Relaxed structures: Rb2KTlBr4

In Rb2KTlBr4, one Br atom in 16 (next to 2 K, 3 Rb and 1 Tl) was replaced by Cl or Te. All runs used one cell of 32 atoms, in which the atoms and the lattice relaxed.

Rb2KTlBr4 (P2/m), relaxed in LC-ωPBE:
{"group": "P2/m", "cell": {"a": 8.345, "b": 4.82, "c": 8.362, "beta": 109.42}, "sites": [["Br", "2m", 0.2601, 0, 0.7555], ["Br", "2n", 0.2583, 0.5, 0.2502], ["K", "1e", 0.5, 0.5, 0], ["Rb", "1a", 0, 0, 0], ["Rb", "1f", 0, 0.5, 0.5], ["Tl", "1g", 0.5, 0, 0.5]]}

Cl substituting for Br (next to 2 K, 3 Rb and 1 Tl) in Rb2KTlBr4 (P2/m), 1 in 16, relaxed in r2SCAN:
32
Lattice="0 -9.5727 0 5.5147 4.7864 7.8284 -11.0389 0 7.8314" pbc="T T T"
Rb 0.004 -4.786 0.014
Tl -5.503 -4.786 3.92
Tl 2.715 0 3.941
Rb -1.35 -7.241 3.954
Rb -1.35 -2.332 3.954
Br -4.208 -7.187 5.87
Br -8.2 -4.786 5.929
Br 0.077 -4.786 5.916
Br -4.208 -2.386 5.87
Br 4.054 -2.379 5.864
Br -8.21 0 5.917
Cl 0.041 0 5.945
Br 4.054 2.379 5.864
K -6.897 -7.187 7.831
Rb -2.76 -4.786 7.828
Rb 5.498 -4.786 7.817
K -6.897 -2.386 7.831
K 1.35 -2.328 7.791
Rb -2.72 0 7.801
K 1.35 2.328 7.791
Br -5.595 -4.786 9.741
Br 2.66 -4.786 9.715
Br -9.585 -7.19 9.792
Br -9.585 -2.383 9.792
Br -1.306 -2.386 9.781
Br -5.613 0 9.755
Br 2.701 0 9.773
Br -1.306 2.386 9.781
Tl -8.281 -4.786 11.74
Tl -0.002 -4.786 11.725
Rb -4.14 -2.387 11.743
Rb -4.14 2.387 11.743

Cl substituting for Br (next to 2 K, 3 Rb and 1 Tl) in Rb2KTlBr4 (P2/m), 1 in 16, relaxed in PBEsol:
32
Lattice="0 -9.4544 0 5.4459 4.7272 7.7204 -10.9009 0 7.7232" pbc="T T T"
Rb 0.005 -4.727 0.014
Rb -1.334 -7.151 3.898
Tl -5.434 -4.727 3.865
Rb -1.334 -2.303 3.898
Tl 2.687 0 3.884
Br -4.159 -7.098 5.776
Br -8.092 -4.727 5.836
Br 0.082 -4.727 5.824
Br -4.159 -2.356 5.776
Br 4.002 -2.351 5.77
Br -8.101 0 5.826
Br 4.002 2.351 5.77
Cl 0.041 0 5.852
K -6.811 -7.097 7.722
Rb -2.725 -4.727 7.72
Rb 5.43 -4.727 7.711
K -6.811 -2.357 7.722
K 1.333 -2.298 7.681
Rb -2.687 0 7.694
K 1.333 2.298 7.681
Br -5.531 -4.727 9.616
Br 2.62 -4.727 9.59
Br -5.553 0 9.633
Br 2.663 0 9.648
Br -9.461 -7.1 9.671
Br -9.461 -2.354 9.671
Br -1.286 -2.356 9.66
Br -1.286 2.356 9.66
Tl -8.178 -4.727 11.58
Tl 0 -4.727 11.563
Rb -4.088 -2.358 11.581
Rb -4.088 2.358 11.581

Cl substituting for Br (next to 2 K, 3 Rb and 1 Tl) in Rb2KTlBr4 (P2/m), 1 in 16, relaxed in HSE06:
32
Lattice="0 -9.6562 0 5.5676 4.8281 7.8887 -11.1402 0 7.8885" pbc="T T T"
Rb 0.003 -4.828 0.016
Tl -5.551 -4.828 3.948
Rb -1.364 -7.3 3.984
Rb -1.364 -2.356 3.984
Tl 2.756 0 3.963
Br -4.238 -7.249 5.915
Br -4.238 -2.407 5.915
Br 4.099 -2.4 5.911
Br 4.099 2.4 5.911
Br -8.284 -4.828 5.969
Br 0.072 -4.828 5.957
Br -8.294 0 5.957
Cl 0.03 0 5.986
K 1.363 -2.349 7.849
K 1.363 2.349 7.849
K -6.96 -7.25 7.888
Rb -2.785 -4.828 7.888
Rb 5.55 -4.828 7.879
K -6.96 -2.407 7.888
Rb -2.74 0 7.857
Br -5.64 -4.828 9.818
Br 2.696 -4.828 9.801
Br -5.654 0 9.829
Br 2.729 0 9.844
Br -9.68 -7.253 9.867
Br -9.68 -2.403 9.867
Br -1.323 -2.407 9.853
Br -1.323 2.407 9.853
Tl -8.356 -4.828 11.829
Tl 0.004 -4.828 11.812
Rb -4.176 -2.408 11.831
Rb -4.176 2.408 11.831

Cl substituting for Br (next to 2 K, 3 Rb and 1 Tl) in Rb2KTlBr4 (P2/m), 1 in 16, relaxed in LC-ωPBE:
32
Lattice="0 -9.6164 0 5.549 4.8082 7.8678 -11.0996 0 7.8652" pbc="T T T"
Rb 0.004 -4.808 0.015
Tl -5.532 -4.808 3.937
Rb -1.359 -7.269 3.971
Rb -1.359 -2.348 3.971
Tl 2.74 0 3.957
Br -4.223 -7.219 5.898
Br 0.072 -4.808 5.941
Br -4.223 -2.397 5.898
Br 4.086 -2.39 5.894
Br -8.263 0 5.939
Br 4.086 2.39 5.894
Br -8.253 -4.808 5.951
Cl 0.035 0 5.968
K 1.361 -2.343 7.83
Rb -2.732 0 7.837
K 1.361 2.343 7.83
K -6.934 -7.22 7.866
Rb -2.774 -4.808 7.865
Rb 5.533 -4.808 7.858
K -6.934 -2.396 7.866
Br -9.643 -7.223 9.837
Br -5.618 -4.808 9.79
Br 2.688 -4.808 9.773
Br -9.643 -2.394 9.837
Br -1.316 -2.397 9.826
Br -5.633 0 9.802
Br 2.722 0 9.818
Br -1.316 2.397 9.826
Tl -8.323 -4.808 11.794
Tl 0.003 -4.808 11.781
Rb -4.16 -2.397 11.798
Rb -4.16 2.397 11.798

Te substituting for Br (next to 2 K, 3 Rb and 1 Tl) in Rb2KTlBr4 (P2/m), 1 in 16, spin-polarized, relaxed in r2SCAN:
32
Lattice="0 -9.6542 0 5.5705 4.8271 7.874 -11.0544 0 7.809" pbc="T T T"
Rb -1.416 -7.145 3.855
Tl 2.788 -4.827 3.949
Rb -1.416 -2.509 3.855
Tl -5.522 0 3.913
Tl 2.665 0 4.02
Te 0.256 0 5.815
Br -4.225 -7.251 5.881
Br -8.211 -4.827 5.891
Br 0.106 -4.827 5.925
Br -4.225 -2.403 5.881
Br 4.137 -2.412 5.881
Br -8.193 0 5.908
Br 4.137 2.412 5.881
K -6.907 -7.227 7.833
Rb -2.725 -4.827 7.825
K -6.907 -2.428 7.833
Rb -11.031 0 7.82
K 1.468 -2.509 7.896
Rb -2.832 0 7.889
K 1.468 2.509 7.896
Br -5.561 -4.827 9.738
Br 2.7 0 9.731
Br -9.558 -7.25 9.786
Br 2.76 -4.827 9.809
Br -9.558 -2.404 9.786
Br -1.283 -2.399 9.805
Br -1.283 2.399 9.805
Br -5.716 0 9.853
Rb -4.107 -2.426 11.767
Tl 0.033 0 11.76
Rb -4.107 2.426 11.767
Rb -5.48 0 15.674

Te substituting for Br (next to 2 K, 3 Rb and 1 Tl) in Rb2KTlBr4 (P2/m), 1 in 16, spin-polarized, relaxed in PBEsol:
32
Lattice="0 -9.5302 0 5.4949 4.7651 7.7562 -10.9108 0 7.6967" pbc="T T T"
Rb -1.392 -7.065 3.808
Rb -1.392 -2.465 3.808
Tl 2.751 -4.765 3.888
Tl -5.449 0 3.854
Tl 2.625 0 3.959
Te 0.272 0 5.717
Br -4.177 -7.161 5.784
Br -8.105 -4.765 5.798
Br 0.114 -4.765 5.824
Br -4.177 -2.37 5.784
Br 4.073 -2.37 5.765
Br -8.084 0 5.815
Br 4.073 2.37 5.765
K -6.819 -7.131 7.716
Rb -2.685 -4.765 7.707
K -6.819 -2.399 7.716
Rb -10.896 0 7.703
K 1.442 -2.468 7.775
Rb -2.786 0 7.769
K 1.442 2.468 7.775
Br -5.493 -4.765 9.603
Br 2.659 0 9.605
Br -9.422 -7.17 9.662
Br 2.712 -4.765 9.67
Br -9.422 -2.36 9.662
Br -1.264 -2.367 9.677
Br -5.682 0 9.741
Br -1.264 2.367 9.677
Rb -4.053 -2.397 11.594
Tl 0.034 0 11.587
Rb -4.053 2.397 11.594
Rb -5.416 0 15.449

Te substituting for Br (next to 2 K, 3 Rb and 1 Tl) in Rb2KTlBr4 (P2/m), 1 in 16, spin-polarized, relaxed in HSE06:
32
Lattice="0 -9.7396 0 5.6219 4.8698 7.938 -11.1509 0 7.8685" pbc="T T T"
Rb -1.418 -7.22 3.889
Rb -1.418 -2.519 3.889
Tl -5.572 0 3.949
Tl 2.812 -4.87 3.983
Tl 2.702 0 4.037
Br -4.253 -7.323 5.932
Br -8.29 -4.87 5.929
Br -4.253 -2.417 5.932
Br 4.184 -2.441 5.933
Br -8.268 0 5.944
Te 0.276 0 5.856
Br 4.184 2.441 5.933
Br 0.099 -4.87 5.97
K -6.97 -7.288 7.894
Rb -2.748 -4.87 7.888
K -6.97 -2.452 7.894
Rb -11.124 0 7.881
K 1.484 -2.525 7.957
Rb -2.873 0 7.963
K 1.484 2.525 7.957
Br -5.602 -4.87 9.817
Br 2.743 0 9.832
Br -9.648 -7.31 9.852
Br 2.785 -4.87 9.882
Br -9.648 -2.43 9.852
Br -1.304 -2.414 9.88
Br -5.763 0 9.935
Br -1.304 2.414 9.88
Rb -4.146 -2.449 11.862
Tl 0.031 0 11.851
Rb -4.146 2.449 11.862
Rb -5.53 0 15.789

Te substituting for Br (next to 2 K, 3 Rb and 1 Tl) in Rb2KTlBr4 (P2/m), 1 in 16, spin-polarized, relaxed in LC-ωPBE:
32
Lattice="0 -9.6947 0 5.6031 4.8473 7.9174 -11.1249 0 7.8561" pbc="T T T"
Rb -1.418 -7.18 3.878
Rb -1.418 -2.515 3.878
Tl -5.56 0 3.943
Tl 2.802 -4.847 3.971
Tl 2.708 0 4.021
Br -4.242 -7.289 5.915
Br -8.27 -4.847 5.92
Br -4.242 -2.406 5.915
Br 4.166 -2.431 5.921
Br -8.252 0 5.936
Te 0.249 0 5.858
Br 4.166 2.431 5.921
Br 0.095 -4.847 5.96
K -6.954 -7.257 7.881
Rb -2.746 -4.847 7.872
K 1.479 -2.518 7.942
K -6.954 -2.437 7.881
Rb -11.098 0 7.869
K 1.479 2.518 7.942
Rb -2.88 0 7.953
Br -9.633 -7.274 9.837
Br -5.592 -4.847 9.799
Br -9.633 -2.421 9.837
Br 2.728 0 9.798
Br 2.78 -4.847 9.866
Br -1.304 -2.401 9.857
Br -5.722 0 9.894
Br -1.304 2.401 9.857
Rb -4.142 -2.435 11.836
Tl 0.025 0 11.823
Rb -4.142 2.435 11.836
Rb -5.521 0 15.756
